Crystal record: In2GaAl4P7 (Imm2)

The starting structure is that of AlP (F-43m), with 2/7 of the Al replaced by In and 1/7 of the Al replaced by Ga in one ordered arrangement.

How was it computed?
PBE: plane-wave DFT (VASP), gave the structure
MACE-MPA-0: machine-learned potential, relaxed for itself

Computing times, on virtual CPUs of a shared server
Method | k-points | One run
PBE (VASP) | 6×6×6 | 4.5 min on 4 CPUs
MACE-MPA-0 | n/a | under 1 s on 1 CPU
One run is the wall time to compute the 14-atom cell from scratch, at fixed geometry with those k-points, plus any analysis of its bands, orbitals and charges, which differs between methods.

The formation energy's elemental references include orthorhombic P.

Where are the atoms?
The crystal is orthorhombic (Imm2). Its primitive cell in POSCAR format:
In2GaAl4P7
1.0
0 -3.9768 0
0 0 5.6351
-13.9279 1.9884 2.8175
Al P Ga In
4 7 1 2
Direct
0.646 0.3545 0.2921
0.2169 0.7865 0.4337
0.7831 0.2202 0.5663
0.354 0.6465 0.7079
0.5729 0.6469 0.1459
0.1495 0.1136 0.2989
0.7143 0.5456 0.4287
0.2857 0.9743 0.5713
0.8505 0.4125 0.7011
0.4271 0.7928 0.8541
0 0.2621 0
0.5 0.4966 0
0.0745 0.9245 0.149
0.9255 0.0735 0.851

What does the calculation predict?
Property | Method and value
Band gap (eV) | PBE gives 1.38
Formation energy (eV/atom) | PBE gives −0.473, MACE-MPA-0 gives −0.472
Volume per atom (Å³) | PBE gives 22.29, MACE-MPA-0 gives 22.31
Bulk modulus (GPa) | MACE-MPA-0 gives 86
Harmonic-mean hole mass (m_e) | PBE gives 0.37

In PBE the gap is direct; the valence edge is mainly P p.

What is known of its stability?
At 0 K, MACE-MPA-0 finds no imaginary vibration in a supercell of 56 atoms.